Relaxed structures from a DFT study of interstitial Cl in Al2O3 (R-3c)

They can include metastable forms and reference structures, such as a clean host or a free molecule. Learned potentials proposed many of the starting structures, and made any amorphous part.

A periodic cell (Al32ClO48, charge +4, net moment 1 μB), relaxed in HSE06:
81
Lattice="-4.7595 -8.2436 0 -9.5189 0 0 -4.7595 -2.7479 -8.6638" pbc="T T T"
Al -9.505 -8.256 -8.43
Al -14.259 -8.208 -8.43
Al -7.164 -4.104 -8.43
O -13.346 -9.6 -7.626
O -11.166 -8.351 -7.626
O -15.909 -8.336 -7.564
O -8.793 -6.761 -7.565
O -6.228 -5.47 -7.563
O -6.416 -2.616 -7.626
O -8.612 -9.603 -7.52
O -13.541 -6.76 -7.52
O -10.963 -5.492 -7.536
O -13.561 -4.226 -7.534
O -8.775 -4.204 -7.517
O -11.166 -2.606 -7.535
Al -11.896 -4.108 -6.881
Al -11.86 -6.906 -6.77
Al -9.493 -2.679 -6.768
Al -4.818 -2.743 -6.768
Al -7.137 -6.857 -6.744
Al -11.897 -9.603 -6.486
Al -16.645 -9.552 -6.228
Al -14.326 -5.498 -6.229
Al -9.477 -5.517 -6.23
O -12.578 -5.494 -5.486
O -10.361 -4.01 -5.488
O -12.752 -2.827 -5.487
O -14.995 -9.735 -5.418
O -7.862 -8.11 -5.416
O -15.21 -6.856 -5.416
O -10.458 -6.855 -5.419
O -7.859 -5.606 -5.415
O -5.477 -3.981 -5.417
O -10.361 -9.705 -5.344
O -12.579 -8.229 -5.343
O -7.989 -2.64 -5.343
Al -14.33 -8.216 -4.604
Al -9.478 -8.192 -4.604
Al -7.124 -4.162 -4.604
Al -11.897 -4.108 -4.352
Al -7.136 -6.856 -4.092
Al -11.862 -6.8 -4.07
Al -4.725 -2.791 -4.069
Al -9.581 -2.733 -4.069
Al -7.137 -1.36 -3.976
O -10.957 -8.211 -3.309
O -6.234 -8.244 -3.268
O -13.537 -6.957 -3.303
O -8.789 -6.944 -3.268
O -6.388 -5.379 -3.268
O -8.609 -4.107 -3.305
O -6.4 -2.869 -3.308
O -4.023 -1.261 -3.305
O -8.813 -1.242 -3.309
O -11.168 -5.358 -3.208
O -3.825 -4.115 -3.207
O -11.177 -2.851 -3.208
Al -9.512 -5.453 -2.4
Al -4.735 -5.503 -2.4
Al -2.406 -1.372 -2.4
Al -14.366 -8.235 -2.017
Al -9.474 -8.15 -2.016
Al -7.091 -4.181 -2.016
Al -11.897 -4.109 -1.795
Cl -7.134 -1.36 -1.299
O -7.873 -8.35 -1.124
O -10.259 -6.76 -1.086
O -5.475 -6.751 -1.124
O -8.061 -5.47 -1.124
O -5.493 -4.205 -1.085
O -7.941 -2.782 -1.061
O -10.423 -1.363 -1.086
O -5.495 -1.33 -1.052
O -12.735 -8.22 -1.048
O -12.817 -5.504 -1.044
O -10.229 -4.211 -1.042
O -3.125 -2.615 -1.042
Al -7.137 -6.856 -0.368
Al -11.851 -6.806 -0.146
Al -4.736 -2.799 -0.147
Al -9.586 -2.72 -0.146

A periodic cell (Al32ClO48, charge +3), relaxed in HSE06:
81
Lattice="-4.7595 -8.2436 0 -9.5189 0 0 -4.7595 -2.7479 -8.6638" pbc="T T T"
Al -14.266 -8.22 -8.434
Al -9.513 -8.243 -8.435
Al -7.151 -4.106 -8.435
O -13.345 -9.603 -7.617
O -15.92 -8.338 -7.571
O -11.17 -8.349 -7.617
O -8.789 -6.75 -7.573
O -6.22 -5.478 -7.572
O -6.414 -2.615 -7.618
O -8.624 -9.584 -7.505
O -13.55 -6.782 -7.502
O -10.95 -5.503 -7.534
O -13.577 -4.23 -7.534
O -8.755 -4.202 -7.505
O -11.16 -2.59 -7.534
Al -11.896 -4.107 -6.943
Al -11.865 -6.905 -6.765
Al -9.489 -2.683 -6.763
Al -4.815 -2.737 -6.764
Al -7.137 -6.856 -6.749
Al -11.896 -9.604 -6.462
Al -16.647 -9.551 -6.24
Al -14.326 -5.502 -6.242
Al -9.475 -5.516 -6.241
O -12.576 -5.494 -5.498
O -10.361 -4.007 -5.501
O -12.754 -2.829 -5.499
O -14.998 -9.729 -5.417
O -7.859 -8.107 -5.419
O -15.214 -6.856 -5.418
O -10.452 -6.857 -5.419
O -7.858 -5.608 -5.418
O -5.48 -3.986 -5.419
O -10.359 -9.709 -5.337
O -12.576 -8.227 -5.334
O -7.996 -2.641 -5.337
Al -14.327 -8.211 -4.595
Al -9.475 -8.197 -4.596
Al -7.128 -4.161 -4.596
Al -11.897 -4.108 -4.375
Al -7.137 -6.856 -4.088
Al -11.865 -6.806 -4.072
Al -4.731 -2.786 -4.072
Al -9.575 -2.732 -4.071
Al -7.138 -1.359 -3.893
O -10.95 -8.208 -3.301
O -6.221 -8.234 -3.265
O -8.788 -6.959 -3.265
O -13.549 -6.931 -3.332
O -6.402 -5.372 -3.266
O -8.626 -4.128 -3.332
O -6.402 -2.876 -3.301
O -3.997 -1.264 -3.332
O -8.819 -1.238 -3.3
O -11.171 -5.361 -3.219
O -3.827 -4.109 -3.219
O -11.173 -2.852 -3.218
Al -9.512 -5.469 -2.401
Al -4.749 -5.492 -2.401
Al -2.391 -1.363 -2.402
Al -14.333 -8.22 -1.993
Al -9.48 -8.184 -1.993
Al -7.118 -4.162 -1.992
Al -11.897 -4.109 -1.813
O -7.851 -8.349 -1.122
O -12.765 -8.096 -1.087
O -10.256 -6.764 -1.087
O -5.49 -6.73 -1.123
O -8.071 -5.494 -1.123
O -5.495 -4.205 -1.087
O -8.007 -2.874 -1.084
O -3.094 -2.619 -1.05
O -10.419 -1.361 -1.087
Cl -7.135 -1.357 -1.076
O -5.398 -1.361 -1.091
O -12.829 -5.473 -1.049
O -10.249 -4.238 -1.048
Al -7.137 -6.857 -0.359
Al -11.875 -6.803 -0.179
Al -4.723 -2.779 -0.18
Al -9.573 -2.742 -0.182

A periodic cell (Al32ClO48, charge +2, net moment 1 μB), relaxed in HSE06:
81
Lattice="-4.7595 -8.2436 0 -9.5189 0 0 -4.7595 -2.7479 -8.6638" pbc="T T T"
Al -9.565 -8.28 -8.431
Al -11.903 -4.159 -8.41
Al -7.192 -4.153 -8.416
O -8.745 -9.689 -7.715
O -11.13 -2.726 -7.667
O -13.486 -9.561 -7.577
O -11.231 -8.398 -7.567
O -15.784 -8.267 -7.625
O -13.586 -6.923 -7.55
O -8.841 -6.786 -7.593
O -10.993 -5.531 -7.574
O -6.226 -5.533 -7.577
O -13.589 -4.316 -7.588
O -8.815 -4.281 -7.576
O -6.488 -2.653 -7.585
Al -7.213 -6.871 -6.821
Al -9.608 -2.832 -6.765
Al -4.788 -2.764 -6.82
Al -11.863 -6.88 -6.748
Al -14.332 -8.301 -6.5
Al -9.536 -5.518 -6.263
Al -11.862 -9.698 -6.237
Al -14.304 -5.457 -6.24
Cl -17.023 -9.672 -5.476
O -10.239 -9.773 -5.405
O -14.736 -9.626 -5.364
O -12.73 -8.187 -5.436
O -7.944 -7.95 -5.41
O -15.107 -6.995 -5.43
O -10.493 -6.898 -5.408
O -12.663 -5.672 -5.416
O -7.862 -5.639 -5.432
O -10.272 -4.014 -5.413
O -5.545 -4.043 -5.415
O -12.933 -3.015 -5.449
O -8.062 -2.794 -5.439
Al -7.173 -4.15 -4.593
Al -9.627 -8.261 -4.519
Al -11.888 -4.217 -4.533
Al -14.282 -8.288 -4.179
Al -11.942 -6.89 -4.074
Al -9.505 -2.768 -4.089
Al -7.188 -6.856 -4.033
Al -4.845 -2.823 -4.043
O -11.05 -8.283 -3.269
O -8.846 -7.023 -3.263
O -11.214 -5.412 -3.278
O -6.413 -5.41 -3.272
O -8.612 -4.163 -3.296
O -11.201 -2.87 -3.291
O -6.288 -8.246 -3.199
O -13.543 -7.01 -3.16
O -3.868 -4.167 -3.225
O -6.471 -2.895 -3.24
O -4.101 -1.298 -3.236
O -8.826 -1.323 -3.114
Al -9.56 -5.524 -2.567
Al -4.784 -5.519 -2.364
Al -7.16 -1.413 -2.352
Al -2.434 -1.41 -2.397
Al -9.577 -8.28 -1.895
Al -11.957 -4.156 -1.911
Al -7.161 -4.145 -1.941
Al -14.282 -8.264 -1.708
O -10.326 -6.774 -1.16
O -8.084 -5.548 -1.163
O -10.252 -4.207 -1.188
O -7.934 -8.373 -1.056
O -5.561 -6.766 -1.101
O -5.528 -4.273 -1.08
O -3.133 -2.663 -1.083
O -5.708 -1.444 -1.115
O -12.632 -8.417 -1.034
O -12.829 -5.519 -1.041
O -7.9 -2.711 -1.044
O -10.503 -1.387 -1.044
Al -7.171 -6.891 -0.255
Al -4.792 -2.787 -0.257
Al -9.563 -2.75 -0.262
Al -11.942 -6.936 -0.056
Al -9.572 -5.508 -0.134

A periodic cell (Al32ClO48, charge +1), relaxed in HSE06:
81
Lattice="-4.7595 -8.2436 0 -9.5189 0 0 -4.7595 -2.7479 -8.6638" pbc="T T T"
Al -14.224 -8.297 -8.444
Al -9.488 -8.327 -8.433
Al -11.9 -4.154 -8.445
Al -7.095 -4.178 -8.425
O -11.043 -5.674 -7.781
O -8.775 -4.295 -7.727
O -11.143 -2.644 -7.674
O -13.301 -9.652 -7.587
O -8.563 -9.673 -7.56
O -15.857 -8.453 -7.598
O -11.137 -8.423 -7.578
O -13.554 -6.812 -7.56
O -8.741 -6.845 -7.634
O -6.188 -5.56 -7.568
O -6.389 -2.698 -7.552
O -13.52 -4.279 -7.546
Al -9.459 -2.764 -6.853
Al -7.042 -7.033 -6.837
Al -11.947 -6.977 -6.745
Al -4.728 -2.79 -6.725
Al -9.714 -5.688 -6.614
Al -16.619 -9.707 -6.258
Al -11.856 -9.671 -6.247
Al -14.257 -5.526 -6.221
O -10.431 -4.123 -6.075
O -10.444 -6.915 -5.477
O -14.977 -9.833 -5.404
O -10.199 -9.763 -5.407
O -12.608 -8.189 -5.421
O -7.813 -8.172 -5.43
O -15.184 -6.926 -5.397
O -12.605 -5.654 -5.379
Cl -7.95 -5.498 -5.424
O -5.438 -4.02 -5.373
O -12.76 -2.799 -5.372
O -8.046 -2.764 -5.378
O -10.17 -4.234 -4.721
Al -14.232 -8.306 -4.581
Al -9.48 -8.254 -4.597
Al -11.96 -4.184 -4.439
Al -6.987 -3.9 -4.387
Al -11.883 -6.904 -4.073
Al -4.657 -2.718 -4.077
Al -7.023 -6.985 -3.968
Al -9.484 -2.719 -3.962
O -10.922 -8.253 -3.275
O -13.537 -7.017 -3.25
O -8.733 -6.993 -3.254
O -6.147 -8.33 -3.221
O -6.364 -5.405 -3.235
O -3.82 -4.135 -3.211
O -6.288 -2.805 -3.186
O -8.728 -1.263 -3.231
O -3.966 -1.254 -3.245
O -11.211 -5.488 -3.1
O -8.479 -4.076 -3.112
O -11.151 -2.869 -3.131
Al -9.481 -5.519 -2.39
Al -4.722 -5.534 -2.399
Al -7.083 -1.353 -2.39
Al -2.345 -1.413 -2.358
Al -14.238 -8.282 -1.907
Al -9.464 -8.255 -1.941
Al -11.848 -4.177 -1.866
Al -7.118 -4.158 -1.823
O -12.596 -8.382 -1.095
O -7.815 -8.387 -1.094
O -10.182 -6.798 -1.086
O -5.457 -6.81 -1.075
O -12.8 -5.546 -1.051
O -5.442 -4.293 -1.112
O -3.061 -2.686 -1.091
O -7.851 -2.638 -1.075
O -5.653 -1.379 -1.122
O -8.013 -5.546 -1.048
O -10.2 -4.28 -1.046
O -10.396 -1.405 -1.039
Al -4.723 -2.769 -0.413
Al -11.848 -6.919 -0.264
Al -7.092 -6.928 -0.226
Al -9.484 -2.786 -0.216

A periodic cell (Al32ClO48, net moment 1 μB), relaxed in HSE06:
81
Lattice="-4.7595 -8.2436 0 -9.5189 0 0 -4.7595 -2.7479 -8.6638" pbc="T T T"
Al -14.222 -8.298 -8.468
Al -9.495 -8.301 -8.417
Al -7.119 -4.174 -8.408
Al -11.864 -4.146 -8.399
O -11.159 -2.537 -7.774
O -11.016 -5.698 -7.728
O -13.317 -9.661 -7.581
O -8.586 -9.653 -7.569
O -15.865 -8.415 -7.637
O -11.144 -8.441 -7.575
O -13.545 -6.814 -7.575
O -8.76 -6.815 -7.618
O -6.172 -5.554 -7.592
O -8.81 -4.262 -7.609
O -13.51 -4.268 -7.545
O -6.392 -2.707 -7.548
Al -7.075 -7.02 -6.884
Al -9.55 -2.737 -6.828
Al -11.929 -6.994 -6.749
Al -4.732 -2.779 -6.711
Al -16.642 -9.68 -6.29
Al -9.858 -5.434 -6.328
Al -11.873 -9.685 -6.242
Al -14.25 -5.539 -6.224
O -10.855 -3.913 -6.196
Cl -7.848 -5.522 -5.478
O -14.985 -9.816 -5.427
O -10.227 -9.757 -5.396
O -12.608 -8.203 -5.417
O -7.814 -8.171 -5.436
O -15.159 -6.948 -5.405
O -10.461 -6.93 -5.447
O -12.608 -5.68 -5.388
O -5.432 -4.027 -5.373
O -8.035 -2.771 -5.356
O -12.824 -2.732 -5.379
O -9.943 -4.454 -4.667
Al -14.229 -8.333 -4.582
Al -9.48 -8.257 -4.595
Al -11.836 -4.151 -4.596
Al -6.963 -3.919 -4.366
Al -11.885 -6.914 -4.066
Al -4.634 -2.731 -4.064
Al -7.007 -6.992 -3.988
Al -9.447 -2.808 -4.007
O -10.92 -8.274 -3.252
O -8.717 -6.996 -3.269
O -6.151 -8.342 -3.223
O -13.537 -7.042 -3.248
O -6.332 -5.421 -3.229
O -3.782 -4.147 -3.244
O -11.137 -2.888 -3.219
O -6.257 -2.815 -3.169
O -8.735 -1.305 -3.238
O -3.959 -1.253 -3.234
O -11.23 -5.522 -3.09
O -8.405 -4.08 -3.079
Al -9.482 -5.513 -2.443
Al -4.699 -5.535 -2.406
Al -7.085 -1.377 -2.368
Al -2.335 -1.435 -2.367
Al -14.241 -8.293 -1.916
Al -9.468 -8.275 -1.926
Al -11.859 -4.177 -1.93
Al -7.088 -4.166 -1.794
O -12.601 -8.386 -1.113
O -7.82 -8.401 -1.074
O -10.168 -6.784 -1.115
O -5.456 -6.82 -1.075
O -12.809 -5.531 -1.069
O -10.194 -4.266 -1.09
O -5.428 -4.3 -1.093
O -3.066 -2.683 -1.075
O -10.401 -1.416 -1.058
O -5.634 -1.402 -1.07
O -8.001 -5.554 -1.043
O -7.828 -2.641 -1.05
Al -11.858 -6.89 -0.326
Al -4.716 -2.815 -0.261
Al -7.09 -6.934 -0.221
Al -9.478 -2.784 -0.225

A periodic cell (Al32ClO48, charge -1), relaxed in HSE06:
81
Lattice="-4.7595 -8.2436 0 -9.5189 0 0 -4.7595 -2.7479 -8.6638" pbc="T T T"
Al -14.212 -8.292 -8.543
Al -9.488 -8.304 -8.411
Al -7.121 -4.173 -8.407
Al -11.774 -4.142 -8.168
O -15.896 -10.67 -7.814
O -15.851 -8.371 -7.675
O -10.977 -5.803 -7.724
O -13.323 -9.67 -7.585
O -8.597 -9.653 -7.562
O -11.134 -8.472 -7.555
O -13.546 -6.817 -7.591
O -8.721 -6.838 -7.633
O -6.159 -5.543 -7.599
O -8.806 -4.258 -7.595
O -13.514 -4.264 -7.527
O -6.393 -2.717 -7.542
Al -7.067 -7.01 -6.9
Al -11.933 -7.027 -6.754
Al -9.592 -2.746 -6.848
Al -4.736 -2.773 -6.7
O -10.978 -3.976 -6.357
Al -16.648 -9.66 -6.327
Al -11.892 -9.712 -6.238
Al -14.251 -5.546 -6.23
Al -9.926 -5.394 -6.21
Cl -7.848 -5.507 -5.498
O -15 -9.847 -5.437
O -10.235 -9.762 -5.39
O -12.622 -8.226 -5.416
O -7.813 -8.167 -5.444
O -15.165 -6.96 -5.415
O -10.478 -6.955 -5.423
O -12.621 -5.706 -5.395
O -5.428 -4.031 -5.369
O -12.822 -2.715 -5.382
O -8.035 -2.79 -5.337
Al -11.795 -4.149 -4.674
Al -14.244 -8.361 -4.581
Al -9.482 -8.266 -4.589
O -9.947 -4.531 -4.524
Al -6.936 -3.912 -4.328
Al -11.916 -6.944 -4.063
Al -4.623 -2.724 -4.055
Al -7.007 -6.987 -4.003
Al -9.435 -2.84 -3.997
O -13.567 -7.058 -3.261
O -8.72 -6.98 -3.298
O -3.791 -4.136 -3.25
O -10.923 -8.287 -3.236
O -6.16 -8.345 -3.234
O -6.319 -5.433 -3.244
O -11.145 -2.878 -3.224
O -8.741 -1.316 -3.225
O -3.955 -1.237 -3.231
O -11.334 -5.572 -3.063
O -6.223 -2.792 -3.144
O -8.326 -4.033 -3.046
Al -9.546 -5.425 -2.682
Al -4.699 -5.532 -2.417
Al -2.334 -1.43 -2.366
Al -7.08 -1.381 -2.288
Al -11.879 -4.168 -1.951
Al -14.234 -8.291 -1.913
Al -9.471 -8.251 -1.917
Al -7.08 -4.157 -1.743
O -10.157 -6.75 -1.16
O -10.182 -4.24 -1.154
O -12.605 -8.356 -1.122
O -7.815 -8.395 -1.078
O -5.455 -6.822 -1.072
O -12.827 -5.523 -1.075
O -5.411 -4.307 -1.094
O -3.067 -2.674 -1.072
O -10.401 -1.407 -1.055
O -7.958 -5.547 -1.018
O -7.797 -2.626 -1.007
O -5.615 -1.387 -1.012
Al -11.842 -6.867 -0.388
Al -7.088 -6.931 -0.217
Al -9.454 -2.771 -0.237
Al -4.705 -2.831 -0.217

A periodic cell (Al32ClO48, charge +5), relaxed in DD-RSH-CAM:
81
Lattice="-4.7595 -8.2436 0 -9.5189 0 0 -4.7595 -2.7479 -8.6638" pbc="T T T"
Al -9.495 -8.272 -8.425
Al -14.25 -8.19 -8.425
Al -7.185 -4.106 -8.425
O -13.348 -9.594 -7.636
O -8.596 -9.634 -7.554
O -11.162 -8.351 -7.635
O -15.9 -8.333 -7.555
O -8.794 -6.77 -7.555
O -13.521 -6.73 -7.554
O -6.235 -5.464 -7.555
O -8.812 -4.202 -7.553
O -6.42 -2.621 -7.636
O -10.952 -5.492 -7.501
O -13.567 -4.233 -7.5
O -11.17 -2.597 -7.501
Al -11.896 -4.107 -6.861
Al -11.852 -6.906 -6.765
Al -9.495 -2.67 -6.766
Al -4.823 -2.748 -6.765
Al -7.137 -6.856 -6.74
Al -11.897 -9.603 -6.527
Al -16.64 -9.562 -6.211
Al -14.321 -5.489 -6.21
Al -9.488 -5.517 -6.211
O -12.575 -5.498 -5.468
O -10.358 -4.004 -5.47
O -12.758 -2.828 -5.468
O -14.992 -9.735 -5.412
O -10.368 -9.701 -5.358
O -12.578 -8.237 -5.357
O -7.862 -8.115 -5.414
O -15.205 -6.856 -5.413
O -10.461 -6.858 -5.412
O -7.863 -5.601 -5.413
O -5.477 -3.977 -5.412
O -7.983 -2.636 -5.357
Al -14.328 -8.22 -4.614
Al -9.482 -8.191 -4.614
Al -7.12 -4.159 -4.614
Al -11.897 -4.108 -4.333
Al -7.137 -6.856 -4.096
Al -11.855 -6.792 -4.068
Al -4.723 -2.802 -4.068
Al -9.592 -2.73 -4.068
Al -7.137 -1.36 -4.078
O -10.963 -8.214 -3.325
O -6.24 -8.25 -3.273
O -13.522 -6.989 -3.271
O -8.792 -6.936 -3.272
O -6.379 -5.382 -3.273
O -8.588 -4.076 -3.271
O -6.4 -2.863 -3.325
O -4.061 -1.258 -3.271
O -8.808 -1.246 -3.324
O -11.16 -5.353 -3.199
O -3.825 -4.123 -3.199
O -11.185 -2.847 -3.199
Al -4.72 -5.518 -2.401
Al -9.505 -5.433 -2.401
Al -2.427 -1.375 -2.402
Al -14.402 -8.239 -2.033
Al -9.462 -8.118 -2.034
Al -7.067 -4.213 -2.033
Al -11.897 -4.108 -1.785
Cl -7.136 -1.362 -1.557
O -7.891 -8.354 -1.125
O -10.26 -6.76 -1.087
O -5.465 -6.763 -1.125
O -8.056 -5.455 -1.125
O -5.49 -4.204 -1.086
O -10.421 -1.366 -1.086
O -12.645 -8.461 -0.997
O -12.808 -5.524 -1.038
O -10.215 -4.192 -1.038
O -7.758 -2.584 -1.001
O -3.148 -2.612 -1.039
O -5.767 -1.29 -1.001
Al -7.137 -6.857 -0.382
Al -11.822 -6.793 -0.114
Al -4.74 -2.831 -0.115
Al -9.609 -2.702 -0.114

A periodic cell (Al32ClO48, charge +4, net moment 1 μB), relaxed in DD-RSH-CAM:
81
Lattice="-4.7595 -8.2436 0 -9.5189 0 0 -4.7595 -2.7479 -8.6638" pbc="T T T"
Al -9.505 -8.255 -8.429
Al -14.26 -8.207 -8.429
Al -7.166 -4.104 -8.429
O -13.346 -9.598 -7.624
O -11.166 -8.35 -7.623
O -15.914 -8.34 -7.564
O -8.794 -6.755 -7.566
O -6.223 -5.471 -7.564
O -6.417 -2.617 -7.623
O -8.611 -9.606 -7.525
O -13.54 -6.759 -7.523
O -10.957 -5.489 -7.523
O -13.563 -4.232 -7.519
O -8.777 -4.204 -7.52
O -11.17 -2.603 -7.52
Al -11.896 -4.108 -6.875
Al -11.857 -6.902 -6.77
Al -9.495 -2.677 -6.769
Al -4.818 -2.745 -6.768
Al -7.137 -6.856 -6.744
Al -11.897 -9.604 -6.49
Al -16.647 -9.556 -6.227
Al -14.323 -5.499 -6.226
Al -9.479 -5.514 -6.227
O -12.574 -5.491 -5.485
O -10.366 -4.007 -5.488
O -12.753 -2.833 -5.486
O -14.997 -9.734 -5.419
O -7.861 -8.109 -5.417
O -15.211 -6.858 -5.415
O -10.457 -6.855 -5.42
O -7.858 -5.606 -5.415
O -5.476 -3.983 -5.419
O -10.364 -9.707 -5.344
O -12.574 -8.23 -5.343
O -7.991 -2.636 -5.343
Al -14.326 -8.218 -4.607
Al -9.48 -8.193 -4.607
Al -7.123 -4.159 -4.606
Al -11.896 -4.108 -4.345
Al -7.137 -6.856 -4.092
Al -11.859 -6.803 -4.071
Al -4.731 -2.793 -4.07
Al -9.581 -2.728 -4.07
Al -7.137 -1.36 -3.977
O -10.951 -8.212 -3.322
O -6.228 -8.242 -3.27
O -13.535 -6.959 -3.3
O -8.791 -6.949 -3.268
O -6.392 -5.375 -3.268
O -8.609 -4.104 -3.304
O -6.406 -2.874 -3.32
O -4.025 -1.261 -3.304
O -8.814 -1.236 -3.321
O -11.167 -5.359 -3.209
O -3.826 -4.115 -3.209
O -11.177 -2.85 -3.209
Al -9.51 -5.451 -2.401
Al -4.735 -5.504 -2.401
Al -2.408 -1.37 -2.401
Al -14.37 -8.232 -2.019
Al -9.468 -8.149 -2.019
Al -7.093 -4.186 -2.018
Al -11.898 -4.11 -1.795
Cl -7.134 -1.361 -1.283
O -7.867 -8.349 -1.125
O -12.726 -8.234 -1.052
O -10.258 -6.76 -1.087
O -5.475 -6.747 -1.125
O -8.064 -5.473 -1.124
O -5.494 -4.204 -1.086
O -7.946 -2.774 -1.069
O -10.423 -1.363 -1.085
O -5.497 -1.327 -1.057
O -12.82 -5.502 -1.042
O -10.233 -4.216 -1.04
O -3.119 -2.615 -1.041
Al -7.136 -6.856 -0.368
Al -11.85 -6.804 -0.144
Al -4.733 -2.798 -0.146
Al -9.59 -2.723 -0.143

A periodic cell (Al32ClO48, charge +3), relaxed in DD-RSH-CAM:
81
Lattice="-4.7595 -8.2436 0 -9.5189 0 0 -4.7595 -2.7479 -8.6638" pbc="T T T"
Al -14.268 -8.221 -8.433
Al -9.514 -8.242 -8.434
Al -7.148 -4.105 -8.433
O -13.344 -9.602 -7.614
O -11.171 -8.35 -7.614
O -15.923 -8.34 -7.572
O -8.79 -6.747 -7.573
O -6.217 -5.48 -7.573
O -6.413 -2.613 -7.614
O -8.625 -9.588 -7.51
O -13.547 -6.78 -7.507
O -10.946 -5.5 -7.52
O -13.574 -4.236 -7.521
O -8.758 -4.201 -7.509
O -11.167 -2.589 -7.521
Al -11.895 -4.108 -6.932
Al -11.862 -6.903 -6.765
Al -9.493 -2.681 -6.764
Al -4.814 -2.743 -6.764
Al -7.138 -6.857 -6.748
Al -11.897 -9.603 -6.464
Al -16.647 -9.552 -6.243
Al -14.325 -5.501 -6.244
Al -9.475 -5.517 -6.242
O -12.574 -5.497 -5.496
O -10.36 -4.005 -5.499
O -12.755 -2.83 -5.497
O -14.998 -9.728 -5.416
O -7.858 -8.107 -5.418
O -15.215 -6.856 -5.418
O -10.452 -6.856 -5.419
O -7.857 -5.608 -5.418
O -5.481 -3.988 -5.418
O -10.357 -9.711 -5.341
O -12.576 -8.225 -5.336
O -7.999 -2.639 -5.339
Al -14.327 -8.211 -4.593
Al -9.476 -8.197 -4.595
Al -7.128 -4.159 -4.594
Al -11.896 -4.109 -4.374
Al -7.137 -6.856 -4.089
Al -11.862 -6.809 -4.072
Al -4.735 -2.786 -4.073
Al -9.574 -2.729 -4.069
Al -7.136 -1.358 -3.905
O -10.945 -8.211 -3.317
O -6.218 -8.232 -3.262
O -8.788 -6.965 -3.263
O -13.547 -6.931 -3.326
O -6.408 -5.369 -3.263
O -8.625 -4.127 -3.326
O -6.407 -2.877 -3.317
O -3.999 -1.265 -3.326
O -8.817 -1.233 -3.317
O -11.173 -5.36 -3.222
O -3.825 -4.108 -3.223
O -11.174 -2.854 -3.222
Al -9.515 -5.472 -2.402
Al -4.75 -5.489 -2.402
Al -2.388 -1.365 -2.402
Al -14.33 -8.218 -1.994
Al -9.478 -8.187 -1.992
Al -7.121 -4.161 -1.991
Al -11.897 -4.108 -1.811
O -7.846 -8.35 -1.125
O -12.759 -8.101 -1.086
O -10.256 -6.765 -1.086
O -5.49 -6.727 -1.125
O -8.074 -5.497 -1.125
O -5.495 -4.203 -1.086
O -8.008 -2.871 -1.082
O -10.417 -1.36 -1.085
Cl -7.135 -1.359 -1.093
O -5.404 -1.359 -1.085
O -12.834 -5.47 -1.048
O -10.251 -4.243 -1.048
O -3.089 -2.616 -1.048
Al -7.137 -6.858 -0.36
Al -11.878 -6.799 -0.179
Al -4.719 -2.777 -0.179
Al -9.573 -2.748 -0.181

A periodic cell (Al32ClO48, charge +2, net moment 1 μB), relaxed in DD-RSH-CAM:
81
Lattice="-4.7595 -8.2436 0 -9.5189 0 0 -4.7595 -2.7479 -8.6638" pbc="T T T"
Al -9.562 -8.282 -8.434
Al -11.904 -4.163 -8.413
Al -7.194 -4.15 -8.417
O -8.749 -9.695 -7.727
O -11.127 -2.733 -7.678
O -13.485 -9.556 -7.573
O -11.227 -8.401 -7.571
O -15.773 -8.268 -7.623
O -8.834 -6.787 -7.594
O -10.99 -5.535 -7.577
O -6.223 -5.53 -7.578
O -13.59 -4.315 -7.582
O -8.817 -4.284 -7.577
O -6.489 -2.65 -7.586
O -13.586 -6.926 -7.544
Al -7.207 -6.871 -6.822
Al -9.61 -2.829 -6.767
Al -4.795 -2.761 -6.824
Al -11.861 -6.884 -6.748
Al -14.324 -8.303 -6.493
Al -9.535 -5.518 -6.27
Al -11.866 -9.701 -6.238
Al -14.3 -5.458 -6.239
Cl -17.028 -9.671 -5.472
O -10.247 -9.773 -5.404
O -14.702 -9.626 -5.362
O -12.719 -8.176 -5.444
O -7.957 -7.959 -5.401
O -15.109 -6.999 -5.439
O -10.497 -6.895 -5.408
O -12.658 -5.661 -5.414
O -7.86 -5.653 -5.431
O -10.272 -4.008 -5.419
O -5.54 -4.046 -5.409
O -12.944 -2.989 -5.43
O -8.051 -2.806 -5.438
Al -7.172 -4.159 -4.593
Al -9.641 -8.259 -4.512
Al -11.884 -4.212 -4.527
Al -14.283 -8.294 -4.186
Al -11.946 -6.882 -4.075
Al -9.497 -2.763 -4.096
Al -7.196 -6.861 -4.026
Al -4.856 -2.823 -4.036
O -11.051 -8.276 -3.267
O -8.853 -7.019 -3.262
O -11.212 -5.408 -3.279
O -6.42 -5.414 -3.27
O -8.614 -4.166 -3.298
O -11.199 -2.872 -3.291
O -6.286 -8.25 -3.207
O -13.55 -7.012 -3.171
O -3.867 -4.165 -3.225
O -6.474 -2.9 -3.234
O -4.108 -1.295 -3.233
O -8.822 -1.316 -3.117
Al -9.561 -5.521 -2.562
Al -4.786 -5.52 -2.368
Al -7.162 -1.411 -2.352
Al -2.435 -1.41 -2.4
Al -9.575 -8.28 -1.891
Al -11.959 -4.156 -1.908
Al -7.163 -4.144 -1.94
Al -14.282 -8.265 -1.71
O -10.318 -6.775 -1.155
O -8.085 -5.543 -1.157
O -10.257 -4.209 -1.18
O -7.931 -8.373 -1.057
O -5.558 -6.767 -1.104
O -5.526 -4.277 -1.083
O -3.132 -2.659 -1.084
O -5.713 -1.445 -1.116
O -12.635 -8.424 -1.034
O -12.834 -5.519 -1.044
O -7.902 -2.708 -1.044
O -10.504 -1.384 -1.042
Al -7.167 -6.888 -0.256
Al -4.792 -2.789 -0.259
Al -9.565 -2.746 -0.262
Al -11.944 -6.944 -0.054
Al -9.573 -5.508 -0.135
